Relaxed structures: Ru5Pt3

One point defect at a time was put into Ru5Pt3: Ru vacancy (next to 5 Pt and 7 Ru); Pt-on-Ru antisite (next to 5 Pt and 7 Ru); Pt-on-Ru antisite (next to 6 Pt and 6 Ru). The perfect cell has 32 atoms. Its lattice was held, and the atoms relaxed.

Ru5Pt3 (Cmm2), relaxed in r2SCAN:
{"group": "Cmm2", "cell": {"a": 5.474, "b": 8.743, "c": 4.735}, "sites": [["Pt", "2b", 0, 0.5, 0.6693], ["Pt", "4d", 0.2465, 0, 0.1659], ["Ru", "2a", 0, 0, 0.6637], ["Ru", "4c", 0.25, 0.25, 0.8315], ["Ru", "4e", 0, 0.2474, 0.3361]]}

Ru5Pt3 (Cmm2), relaxed in PBEsol:
{"group": "Cmm2", "cell": {"a": 5.447, "b": 8.707, "c": 4.71}, "sites": [["Pt", "2b", 0, 0.5, 0.6691], ["Pt", "4d", 0.2465, 0, 0.1659], ["Ru", "2a", 0, 0, 0.664], ["Ru", "4c", 0.25, 0.25, 0.8316], ["Ru", "4e", 0, 0.2476, 0.3359]]}

Ru5Pt3 (Cmm2), relaxed in r2SCAN+D3(BJ)-ATM:
{"group": "Cmm2", "cell": {"a": 5.465, "b": 8.732, "c": 4.725}, "sites": [["Pt", "2b", 0, 0.5, 0.6691], ["Pt", "4d", 0.2464, 0, 0.166], ["Ru", "2a", 0, 0, 0.6639], ["Ru", "4c", 0.25, 0.25, 0.8316], ["Ru", "4e", 0, 0.2475, 0.3359]]}

A neutral Ru vacancy (next to 5 Pt and 7 Ru) in Ru5Pt3 (Cmm2), 32-atom cell, relaxed in r2SCAN:
31
Lattice="-5.4742 0 -4.7349 5.4742 0 -4.7349 0 -8.743 4.7349" pbc="T T T"
Ru 0.006 -0.007 -7.889
Ru -0.062 -2.161 -6.341
Pt -1.385 -4.39 -5.521
Pt 1.414 -4.29 -5.541
Pt 1.37 -0.057 -5.537
Pt 4.104 -0.057 -5.537
Ru -1.375 -6.563 -3.94
Ru 1.374 -6.546 -3.945
Ru -4.119 -2.182 -3.942
Ru -1.356 -2.182 -3.942
Ru 1.362 -2.189 -3.899
Ru 4.112 -2.189 -3.899
Pt -0.013 -4.371 -3.171
Ru -0.006 -0.007 -3.154
Ru -2.737 -4.363 -3.139
Ru 2.737 -4.374 -3.144
Pt -2.737 -0.045 -3.145
Ru -0.001 -6.587 -1.587
Ru 2.737 -6.586 -1.588
Ru -2.737 -6.484 -1.573
Ru 0.062 -2.161 -1.606
Ru 2.737 -2.208 -1.588
Pt -4.12 -8.726 -0.774
Pt -1.354 -8.726 -0.774
Pt 1.385 -4.39 -0.786
Pt -1.414 -4.29 -0.806
Ru 1.375 -6.563 0.795
Ru -1.374 -6.546 0.79
Pt 2.737 -8.74 1.57
Pt 0.013 -4.371 1.564
Ru 0.001 -6.587 3.148

A neutral Ru vacancy (next to 5 Pt and 7 Ru) in Ru5Pt3 (Cmm2), 32-atom cell, relaxed in PBEsol:
31
Lattice="-5.4468 0 -4.7102 5.4468 0 -4.7102 0 -8.7071 4.7102" pbc="T T T"
Ru 0.005 -0.007 -7.848
Ru -0.056 -2.154 -6.305
Pt -1.378 -4.37 -5.492
Pt 1.405 -4.28 -5.511
Pt 1.363 -0.053 -5.508
Pt 4.084 -0.053 -5.508
Ru -1.368 -6.536 -3.92
Ru 1.366 -6.52 -3.923
Ru -4.095 -2.173 -3.92
Ru -1.351 -2.173 -3.92
Ru 1.357 -2.179 -3.885
Ru 4.09 -2.179 -3.885
Pt -0.012 -4.351 -3.154
Ru 2.723 -4.354 -3.129
Ru -2.723 -4.345 -3.123
Pt -2.723 -0.042 -3.129
Ru -0.005 -0.007 -3.138
Ru -0.001 -6.557 -1.578
Ru 2.723 -6.556 -1.581
Ru -2.723 -6.463 -1.567
Ru 0.056 -2.154 -1.594
Ru 2.723 -2.197 -1.578
Pt -4.1 -8.692 -0.771
Pt -1.347 -8.692 -0.771
Pt 1.378 -4.37 -0.782
Pt -1.405 -4.28 -0.8
Ru -1.366 -6.52 0.787
Ru 1.368 -6.536 0.79
Pt 2.723 -8.706 1.562
Pt 0.012 -4.351 1.556
Ru 0.001 -6.557 3.132

A neutral Ru vacancy (next to 5 Pt and 7 Ru) in Ru5Pt3 (Cmm2), 32-atom cell, relaxed in r2SCAN+D3(BJ)-ATM:
31
Lattice="-5.4647 0 -4.7255 5.4647 0 -4.7255 0 -8.7324 4.7255" pbc="T T T"
Ru 0.006 -0.006 -7.873
Ru -0.061 -2.159 -6.329
Pt -1.383 -4.385 -5.51
Pt 1.412 -4.284 -5.53
Pt 1.368 -0.058 -5.526
Pt 4.097 -0.058 -5.526
Ru -1.373 -6.555 -3.932
Ru 1.371 -6.539 -3.938
Ru -4.111 -2.18 -3.933
Ru -1.354 -2.18 -3.933
Ru 1.361 -2.186 -3.892
Ru 4.104 -2.186 -3.892
Pt -0.012 -4.366 -3.165
Ru -2.732 -4.355 -3.132
Ru 2.732 -4.369 -3.137
Pt -2.732 -0.045 -3.138
Ru -0.006 -0.006 -3.148
Ru -0.002 -6.579 -1.584
Ru 2.732 -6.578 -1.586
Ru -2.732 -6.475 -1.57
Ru 0.061 -2.159 -1.603
Ru 2.732 -2.205 -1.586
Pt -4.113 -8.717 -0.772
Pt -1.352 -8.717 -0.772
Pt 1.383 -4.385 -0.785
Pt -1.412 -4.284 -0.805
Ru 1.373 -6.555 0.793
Ru -1.371 -6.539 0.788
Pt 2.732 -8.729 1.568
Pt 0.012 -4.366 1.561
Ru 0.002 -6.579 3.142

A neutral Pt-on-Ru antisite (next to 5 Pt and 7 Ru) in Ru5Pt3 (Cmm2), 32-atom cell, relaxed in r2SCAN:
32
Lattice="-5.4742 0 -4.7349 5.4742 0 -4.7349 0 -8.743 4.7349" pbc="T T T"
Ru 0.003 0 -7.878
Ru -0.039 -2.156 -6.33
Pt -1.388 -4.386 -5.524
Pt 1.381 -4.392 -5.51
Ru -4.124 -2.18 -3.973
Ru -1.35 -2.18 -3.973
Ru -1.364 -6.555 -3.932
Ru 1.362 -6.555 -3.932
Ru 1.355 -2.186 -3.908
Ru 4.12 -2.186 -3.908
Ru -2.737 -4.407 -3.159
Pt -0.01 -4.367 -3.165
Pt 2.737 0.001 -3.172
Ru 2.737 -4.379 -3.137
Ru -0.003 0 -3.143
Ru -0.002 -6.581 -1.595
Ru -2.737 -6.527 -1.591
Ru 2.737 -6.548 -1.592
Pt -2.737 -2.204 -1.596
Ru 0.039 -2.156 -1.595
Ru 2.737 -2.215 -1.584
Pt -4.117 -8.729 -0.789
Pt -1.357 -8.729 -0.789
Pt 1.337 -8.728 -0.779
Pt 4.137 -8.728 -0.779
Pt -1.381 -4.392 -0.775
Pt 1.388 -4.386 -0.79
Ru -1.362 -6.555 0.803
Ru 1.364 -6.555 0.802
Pt -2.737 -8.719 1.559
Pt 0.01 -4.367 1.57
Ru 0.002 -6.581 3.14

A neutral Pt-on-Ru antisite (next to 5 Pt and 7 Ru) in Ru5Pt3 (Cmm2), 32-atom cell, relaxed in PBEsol:
32
Lattice="-5.4468 0 -4.7102 5.4468 0 -4.7102 0 -8.7071 4.7102" pbc="T T T"
Ru 0.002 0 -7.838
Ru -0.034 -2.15 -6.296
Pt -1.381 -4.366 -5.495
Pt 1.374 -4.374 -5.482
Ru -1.358 -6.528 -3.913
Ru 1.356 -6.528 -3.913
Ru -4.101 -2.172 -3.948
Ru -1.345 -2.172 -3.948
Ru 1.349 -2.177 -3.892
Ru 4.097 -2.177 -3.892
Pt 2.723 0.001 -3.154
Ru -2.723 -4.386 -3.142
Pt -0.008 -4.35 -3.149
Ru 2.723 -4.36 -3.123
Ru -0.002 0 -3.128
Ru -0.002 -6.552 -1.585
Ru -2.723 -6.504 -1.582
Ru 2.723 -6.521 -1.583
Pt -2.723 -2.194 -1.587
Ru 0.034 -2.15 -1.586
Ru 2.723 -2.202 -1.576
Pt -4.098 -8.696 -0.784
Pt -1.349 -8.696 -0.784
Pt 1.332 -8.692 -0.775
Pt 4.115 -8.692 -0.775
Pt -1.374 -4.374 -0.772
Pt 1.381 -4.366 -0.785
Ru -1.356 -6.528 0.797
Ru 1.358 -6.528 0.797
Pt -2.723 -8.684 1.551
Pt 0.008 -4.35 1.562
Ru 0.002 -6.552 3.125

A neutral Pt-on-Ru antisite (next to 5 Pt and 7 Ru) in Ru5Pt3 (Cmm2), 32-atom cell, relaxed in r2SCAN+D3(BJ)-ATM:
32
Lattice="-5.4647 0 -4.7255 5.4647 0 -4.7255 0 -8.7324 4.7255" pbc="T T T"
Ru 0.003 0 -7.863
Ru -0.038 -2.154 -6.317
Pt -1.387 -4.38 -5.513
Pt 1.378 -4.387 -5.499
Ru -4.117 -2.178 -3.964
Ru -1.348 -2.178 -3.964
Ru -1.361 -6.547 -3.926
Ru 1.36 -6.547 -3.925
Ru 1.353 -2.183 -3.901
Ru 4.111 -2.183 -3.901
Ru -2.732 -4.402 -3.152
Pt -0.009 -4.363 -3.158
Ru 2.732 -4.373 -3.133
Ru -0.003 0 -3.137
Ru -0.002 -6.573 -1.59
Ru -2.732 -6.519 -1.586
Ru 2.732 -6.54 -1.588
Pt -2.732 -2.202 -1.592
Ru 0.038 -2.154 -1.592
Ru 2.732 -2.211 -1.582
Pt -4.11 -8.72 -0.787
Pt -1.354 -8.72 -0.787
Pt 1.336 -8.717 -0.777
Pt 4.129 -8.717 -0.777
Pt -1.378 -4.387 -0.774
Pt 1.387 -4.38 -0.788
Ru -1.36 -6.547 0.8
Ru 1.361 -6.547 0.799
Pt -2.732 -8.709 1.556
Pt 2.732 -8.731 1.561
Pt 0.009 -4.363 1.567
Ru 0.002 -6.573 3.135

A neutral Pt-on-Ru antisite (next to 6 Pt and 6 Ru) in Ru5Pt3 (Cmm2), 32-atom cell, relaxed in r2SCAN:
{"group": "Fmm2", "cell": {"a": 10.948, "b": 17.486, "c": 9.47}, "sites": [["Pt", "4a", 0, 0, 0.167], ["Pt", "8c", 0, 0.25, 0.6654], ["Pt", "8d", 0.1241, 0, 0.4182], ["Pt", "8d", 0.1241, 0, 0.916], ["Pt", "8d", 0.2476, 0, 0.6661], ["Pt", "16e", 0.1266, 0.2499, 0.9167], ["Ru", "4a", 0, 0, 0.6674], ["Ru", "8b", 0.25, 0.25, 0.1678], ["Ru", "8c", 0, 0.1234, 0.8317], ["Ru", "8c", 0, 0.1256, 0.3335], ["Ru", "16e", 0.1247, 0.1252, 0.5842], ["Ru", "16e", 0.1261, 0.1269, 0.0842], ["Ru", "16e", 0.2497, 0.1266, 0.8318]]}

A neutral Pt-on-Ru antisite (next to 6 Pt and 6 Ru) in Ru5Pt3 (Cmm2), 32-atom cell, relaxed in PBEsol:
{"group": "Fmm2", "cell": {"a": 10.894, "b": 17.414, "c": 9.42}, "sites": [["Pt", "4a", 0, 0, 0.167], ["Pt", "8c", 0, 0.25, 0.6655], ["Pt", "8d", 0.1241, 0, 0.9159], ["Pt", "8d", 0.1242, 0, 0.4182], ["Pt", "8d", 0.2477, 0, 0.6662], ["Pt", "16e", 0.1265, 0.2499, 0.9167], ["Ru", "4a", 0, 0, 0.6673], ["Ru", "8b", 0.25, 0.25, 0.1677], ["Ru", "8c", 0, 0.1235, 0.8319], ["Ru", "8c", 0, 0.1255, 0.3335], ["Ru", "16e", 0.1247, 0.1253, 0.5842], ["Ru", "16e", 0.126, 0.1267, 0.0842], ["Ru", "16e", 0.2497, 0.1265, 0.8319]]}

A neutral Pt-on-Ru antisite (next to 6 Pt and 6 Ru) in Ru5Pt3 (Cmm2), 32-atom cell, relaxed in r2SCAN+D3(BJ)-ATM:
{"group": "Fmm2", "cell": {"a": 10.929, "b": 17.465, "c": 9.451}, "sites": [["Pt", "4a", 0, 0, 0.167], ["Pt", "8c", 0, 0.25, 0.1655], ["Pt", "8d", 0.1241, 0, 0.9159], ["Pt", "8d", 0.1242, 0, 0.4182], ["Pt", "8d", 0.2476, 0, 0.6662], ["Pt", "16e", 0.1266, 0.2499, 0.9167], ["Ru", "4a", 0, 0, 0.6673], ["Ru", "8b", 0.25, 0.25, 0.1677], ["Ru", "8c", 0, 0.1234, 0.8318], ["Ru", "8c", 0, 0.1256, 0.3336], ["Ru", "16e", 0.1247, 0.1252, 0.5842], ["Ru", "16e", 0.1261, 0.1268, 0.0842], ["Ru", "16e", 0.2498, 0.1265, 0.8319]]}
